Relaxed structures: BiSb3STe5

Sheets with different numbers of layers were taken from layered BiSb3STe5, stacked as in the bulk. Each sheet stands free in vacuum, and its atoms and in-plane lattice relaxed.

A sheet of BiSb3STe5 (Cm), 1 layer, relaxed in PBE+D3(BJ):
10
Lattice="12.1004 0.0101 0 -0.739 4.1539 0 0 0 16.4202" pbc="T T F"
Sb 1.504 0.268 6.485
Te 10.586 1.883 6.458
Te 3.049 2.685 6.461
Bi 7.869 3.543 7.044
Te 6.033 1.073 7.128
S 1.109 0.197 8.946
Sb 11.101 1.975 9.201
Te 8.476 3.651 9.848
Sb 5.963 1.061 10.02
Te 3.743 2.809 10.364

A sheet of BiSb3STe5 (Cm), 2 layers, relaxed in PBE+D3(BJ):
20
Lattice="12.0066 -0.0009 0 -0.737 4.1427 0 0 0 22.6187" pbc="T T F"
Te 3.109 2.69 6.502
Sb 1.556 0.277 6.79
Te 10.7 1.904 6.75
Te 6.152 1.095 6.896
Bi 8.021 3.564 6.859
S 1.264 0.225 9.298
Sb 11.123 1.979 9.599
Sb 6.053 1.077 9.747
Te 8.459 3.642 9.772
Te 3.718 2.798 9.982
Te 10.342 3.977 12.663
Sb 8.718 1.551 12.92
Te 5.897 3.186 12.869
Bi 3.903 0.694 12.968
Te 1.337 2.375 13.084
S 8.472 1.507 15.387
Sb 6.279 3.254 15.683
Te 4.43 0.788 15.902
Sb 1.179 2.347 15.978
Te 10.931 4.082 16.244
